Relaxed structures: InS

Shear strain was applied to InS between [100] and [001]. The strain is the decrease of the right angle between them, in hundredths of a radian. Only the atoms relaxed in the strained cells.

InS (Pnnm), +1.5% shear strain between [100] and [001], relaxed in PBEsol (VASP):
{"group": "P2_1/c", "cell": {"a": 3.949, "b": 10.677, "c": 5.856, "beta": 131.54}, "sites": [["In", "4e", 0.1222, 0.1202, 0.1197], ["S", "4e", 0.0147, 0.6503, 0.0106]]}

InS (Pnnm), +3% shear strain between [100] and [001], relaxed in PBEsol (VASP):
{"group": "P2_1/c", "cell": {"a": 3.95, "b": 10.677, "c": 5.812, "beta": 131.07}, "sites": [["In", "4e", 0.1238, 0.1202, 0.1194], ["S", "4e", 0.0193, 0.6504, 0.0107]]}

InS (Pnnm), +4.5% shear strain between [100] and [001], relaxed in PBEsol (VASP):
{"group": "P2_1/c", "cell": {"a": 3.95, "b": 10.677, "c": 5.768, "beta": 130.59}, "sites": [["In", "4e", 0.1252, 0.1203, 0.1182], ["S", "4e", 0.0243, 0.6503, 0.0114]]}
